Relaxed structures: PbPtF6

In PbPtF6, a fraction x of the Pb atoms was replaced by Sr. Every composition used one cell of 16 atoms with 2 of these sites, and the atoms and the lattice relaxed.

PbPtF6 (R-3m), relaxed in HSE06 (VASP):
{"group": "R-3m", "cell": {"a": 7.364, "c": 7.137}, "sites": [["F", "18h", 0.0982, 0.5491, 0.3384], ["Pb", "3a", 0, 0, 0], ["Pt", "3b", 0, 0, 0.5]]}

SrPbPt2F12 (R-3m), relaxed in PBEsol (GPAW):
{"group": "R-3m", "cell": {"a": 7.263, "c": 14.045}, "sites": [["F", "18h", 0.0963, 0.5482, 0.3304], ["F", "18h", 0.0975, 0.5487, 0.8264], ["Pb", "3b", 0, 0, 0.5], ["Pt", "6c", 0, 0, 0.2484], ["Sr", "3a", 0, 0, 0]]}

SrPbPt2F12 (R-3m), relaxed in r2SCAN (VASP):
{"group": "R-3m", "cell": {"a": 7.252, "c": 14.172}, "sites": [["F", "18h", 0.0942, 0.5471, 0.3312], ["F", "18h", 0.0955, 0.5477, 0.8261], ["Pb", "3b", 0, 0, 0.5], ["Pt", "6c", 0, 0, 0.2479], ["Sr", "3a", 0, 0, 0]]}

SrPtF6 (R-3m), relaxed in HSE06 (VASP):
{"group": "R-3m", "cell": {"a": 7.298, "c": 7.085}, "sites": [["F", "18h", 0.0969, 0.5484, 0.3402], ["Pt", "3b", 0, 0, 0.5], ["Sr", "3a", 0, 0, 0]]}

SrPtF6 (R-3m), relaxed in PBEsol (GPAW):
{"group": "R-3m", "cell": {"a": 7.235, "c": 7.002}, "sites": [["F", "18h", 0.0962, 0.5481, 0.344], ["Pt", "3b", 0, 0, 0.5], ["Sr", "3a", 0, 0, 0]]}

SrPtF6 (R-3m), relaxed in r2SCAN (VASP):
{"group": "R-3m", "cell": {"a": 7.225, "c": 7.06}, "sites": [["F", "18h", 0.0944, 0.5472, 0.3437], ["Pt", "3b", 0, 0, 0.5], ["Sr", "3a", 0, 0, 0]]}
